Relaxed structures: WMn2Ge

Biaxial strain was applied to WMn2Ge in the (001) plane. Positive strain is tensile. Indices refer to the conventional cell of the ordered crystal (P4/mmm). The atoms and the rest of the lattice relaxed, so that the only stress is the imposed one.

WMn2Ge (P4/mmm), relaxed in r2SCAN (VASP):
{"group": "P4/mmm", "cell": {"a": 2.976, "c": 5.678}, "sites": [["Ge", "1d", 0.5, 0.5, 0.5], ["Mn", "2g", 0, 0, 0.2532], ["W", "1c", 0.5, 0.5, 0]]}

WMn2Ge (P4/mmm), relaxed in WC (GPAW):
{"group": "P4/mmm", "cell": {"a": 2.975, "c": 5.667}, "sites": [["Ge", "1d", 0.5, 0.5, 0.5], ["Mn", "2g", 0, 0, 0.2555], ["W", "1c", 0.5, 0.5, 0]]}

WMn2Ge (P4/mmm), relaxed in r2SCAN-L (VASP):
{"group": "P4/mmm", "cell": {"a": 2.992, "c": 5.683}, "sites": [["Ge", "1d", 0.5, 0.5, 0.5], ["Mn", "2g", 0, 0, 0.2545], ["W", "1c", 0.5, 0.5, 0]]}

WMn2Ge (P4/mmm), relaxed in SCAN (VASP):
{"group": "P4/mmm", "cell": {"a": 2.949, "c": 5.667}, "sites": [["Ge", "1d", 0.5, 0.5, 0.5], ["Mn", "2g", 0, 0, 0.2516], ["W", "1c", 0.5, 0.5, 0]]}

WMn2Ge (P4/mmm), +0.75% biaxial strain in the (001) plane, relaxed in r2SCAN (VASP):
{"group": "P4/mmm", "cell": {"a": 2.998, "c": 5.647}, "sites": [["Ge", "1d", 0.5, 0.5, 0.5], ["Mn", "2g", 0, 0, 0.2532], ["W", "1c", 0.5, 0.5, 0]]}

WMn2Ge (P4/mmm), +0.75% biaxial strain in the (001) plane, relaxed in PBEsol (VASP):
{"group": "P4/mmm", "cell": {"a": 2.986, "c": 5.619}, "sites": [["Ge", "1d", 0.5, 0.5, 0.5], ["Mn", "2g", 0, 0, 0.2554], ["W", "1c", 0.5, 0.5, 0]]}

WMn2Ge (P4/mmm), +0.75% biaxial strain in the (001) plane, relaxed in r2SCAN-L (VASP):
{"group": "P4/mmm", "cell": {"a": 3.014, "c": 5.651}, "sites": [["Ge", "1d", 0.5, 0.5, 0.5], ["Mn", "2g", 0, 0, 0.2544], ["W", "1c", 0.5, 0.5, 0]]}

WMn2Ge (P4/mmm), +0.75% biaxial strain in the (001) plane, relaxed in SCAN (VASP):
{"group": "P4/mmm", "cell": {"a": 2.971, "c": 5.636}, "sites": [["Ge", "1d", 0.5, 0.5, 0.5], ["Mn", "2g", 0, 0, 0.2509], ["W", "1c", 0.5, 0.5, 0]]}

WMn2Ge (P4/mmm), +1.5% biaxial strain in the (001) plane, relaxed in r2SCAN (VASP):
{"group": "P4/mmm", "cell": {"a": 3.02, "c": 5.617}, "sites": [["Ge", "1d", 0.5, 0.5, 0.5], ["Mn", "2g", 0, 0, 0.2533], ["W", "1c", 0.5, 0.5, 0]]}

WMn2Ge (P4/mmm), +1.5% biaxial strain in the (001) plane, relaxed in PBEsol (VASP):
{"group": "P4/mmm", "cell": {"a": 3.008, "c": 5.586}, "sites": [["Ge", "1d", 0.5, 0.5, 0.5], ["Mn", "2g", 0, 0, 0.2554], ["W", "1c", 0.5, 0.5, 0]]}

WMn2Ge (P4/mmm), +1.5% biaxial strain in the (001) plane, relaxed in r2SCAN-L (VASP):
{"group": "P4/mmm", "cell": {"a": 3.037, "c": 5.622}, "sites": [["Ge", "1d", 0.5, 0.5, 0.5], ["Mn", "2g", 0, 0, 0.2542], ["W", "1c", 0.5, 0.5, 0]]}

WMn2Ge (P4/mmm), +1.5% biaxial strain in the (001) plane, relaxed in SCAN (VASP):
{"group": "P4/mmm", "cell": {"a": 2.993, "c": 5.608}, "sites": [["Ge", "1d", 0.5, 0.5, 0.5], ["Mn", "2g", 0, 0, 0.2506], ["W", "1c", 0.5, 0.5, 0]]}

WMn2Ge (P4/mmm), +2.25% biaxial strain in the (001) plane, relaxed in r2SCAN (VASP):
{"group": "P4/mmm", "cell": {"a": 3.043, "c": 5.589}, "sites": [["Ge", "1d", 0.5, 0.5, 0.5], ["Mn", "2g", 0, 0, 0.2534], ["W", "1c", 0.5, 0.5, 0]]}

WMn2Ge (P4/mmm), +2.25% biaxial strain in the (001) plane, relaxed in PBEsol (VASP):
{"group": "P4/mmm", "cell": {"a": 3.031, "c": 5.553}, "sites": [["Ge", "1d", 0.5, 0.5, 0.5], ["Mn", "2g", 0, 0, 0.2554], ["W", "1c", 0.5, 0.5, 0]]}

WMn2Ge (P4/mmm), +2.25% biaxial strain in the (001) plane, relaxed in WC (GPAW):
{"group": "P4/mmm", "cell": {"a": 3.042, "c": 5.565}, "sites": [["Ge", "1d", 0.5, 0.5, 0.5], ["Mn", "2g", 0, 0, 0.2555], ["W", "1c", 0.5, 0.5, 0]]}

WMn2Ge (P4/mmm), +2.25% biaxial strain in the (001) plane, relaxed in r2SCAN-L (VASP):
{"group": "P4/mmm", "cell": {"a": 3.059, "c": 5.591}, "sites": [["Ge", "1d", 0.5, 0.5, 0.5], ["Mn", "2g", 0, 0, 0.2543], ["W", "1c", 0.5, 0.5, 0]]}

WMn2Ge (P4/mmm), +2.25% biaxial strain in the (001) plane, relaxed in SCAN (VASP):
{"group": "P4/mmm", "cell": {"a": 3.015, "c": 5.582}, "sites": [["Ge", "1d", 0.5, 0.5, 0.5], ["Mn", "2g", 0, 0, 0.2505], ["W", "1c", 0.5, 0.5, 0]]}

WMn2Ge (P4/mmm), +2.25% biaxial strain in the (001) plane, other dimensions held, relaxed in r2SCAN (VASP):
{"group": "P4/mmm", "cell": {"a": 3.043, "c": 5.678}, "sites": [["Ge", "1d", 0.5, 0.5, 0.5], ["Mn", "2g", 0, 0, 0.2521], ["W", "1c", 0.5, 0.5, 0]]}

WMn2Ge (P4/mmm), +2.25% biaxial strain in the (001) plane, other dimensions held, relaxed in PBEsol (VASP):
{"group": "P4/mmm", "cell": {"a": 3.031, "c": 5.652}, "sites": [["Ge", "1d", 0.5, 0.5, 0.5], ["Mn", "2g", 0, 0, 0.2543], ["W", "1c", 0.5, 0.5, 0]]}

WMn2Ge (P4/mmm), +2.25% biaxial strain in the (001) plane, other dimensions held, relaxed in r2SCAN-L (VASP):
{"group": "P4/mmm", "cell": {"a": 3.059, "c": 5.684}, "sites": [["Ge", "1d", 0.5, 0.5, 0.5], ["Mn", "2g", 0, 0, 0.2532], ["W", "1c", 0.5, 0.5, 0]]}

WMn2Ge (P4/mmm), +2.25% biaxial strain in the (001) plane, other dimensions held, relaxed in SCAN (VASP):
{"group": "P4/mmm", "cell": {"a": 3.015, "c": 5.668}, "sites": [["Ge", "1d", 0.5, 0.5, 0.5], ["Mn", "2g", 0, 0, 0.2498], ["W", "1c", 0.5, 0.5, 0]]}
